HfZrInGa (P4mm)

This crystal was modelled from ScZrInGa (P4mm) by replacing Sc by Hf.

How was it computed?
Structure relaxed by r2SCAN in our DFT code. Relaxed separately: PBEsol (our DFT code).

Computing times, on virtual CPUs of a shared AMD EPYC server
Method | k-points | One run
r2SCAN (our DFT code) | 12×12×4 | 46 s on 1 CPU
PBEsol (our DFT code) | 12×12×4 | 24 s on 1 CPU
OFR2 (VASP) | 12×12×4 | not given
TPSS (VASP) | 12×12×4 | not given
HSE06 (our DFT code) | 10×10×3 | 81 s on 2 CPUs
HISS (our DFT code) | 10×10×3 | 77 s on 2 CPUs
One run is the wall time to compute the 4-atom cell from scratch, at fixed geometry with those k-points, plus any analysis of its bands, orbitals and charges, which differs between methods.

The plasma energy is the unscreened one, from the bands' slopes on the Fermi surface, which was sampled on a fine grid of its own, and not on the k-mesh. It is not the plasmon's energy, which is shifted by transitions between bands. Among metals that have been measured, Drude fits to optical data mostly come within 10% of such values for simple and noble metals. They are up to about 40% lower for transition metals and their compounds, and lower still for strongly correlated ones. The mean over directions is a root mean square, and can be far from the value in any one direction: here the values in the basal plane and along c differ by a factor of up to 1.8. Spin-orbit coupling can matter with Hf: in tests on metals with 5d elements, it lowered the plasma energy by 5% typically and 17% at most. The resistivity is only the part that phonons cause in a perfect, ordered crystal, by the Boltzmann equation with harmonic phonons and no thermal expansion. In tests, half of 74 compounds measured 1.1 to 2 times r2SCAN's value, or 1.2 to 2.1 times PBEsol's, in part from their defects. A quarter measured more, carbides often several times as much, and a few about a third less than was computed. Spin-orbit coupling is left out, and can matter with Hf: in tests with Ta, W, Re, Ir and Pt, leaving it out put the resistivity 4 to 36% low. The mean over directions is the inverse of the mean conductivity, and is near a polycrystal's value.

Where are the atoms?
The crystal is tetragonal (P4mm). Its primitive cell in extended XYZ format, in Å:
4
Lattice="3.0654 0 0 0 3.0654 0 0 0 8.5004" pbc="T T T"
Hf 0 0 8.491
Ga 1.533 1.533 1.895
Zr 0 0 3.846
In 1.533 1.533 6.186

What does the calculation predict?
Property | r2SCAN | PBEsol
Formation energy (eV/atom) | −0.445 | −0.427
Volume per atom (Å³) | 19.97 | 19.45
Resistivity from phonons at 300 K (mean over directions), in μΩ cm | 18.9 | 21.3
Drude plasma energy (mean over directions), in eV | 4.75 | 4.73

It has no band gap in r2SCAN, and the states at the Fermi level are mainly Zr d and Hf d. It has none in HSE06 or HISS either.

What is known of its stability?
At 0 K, r2SCAN finds no imaginary vibration in a supercell of 128 atoms.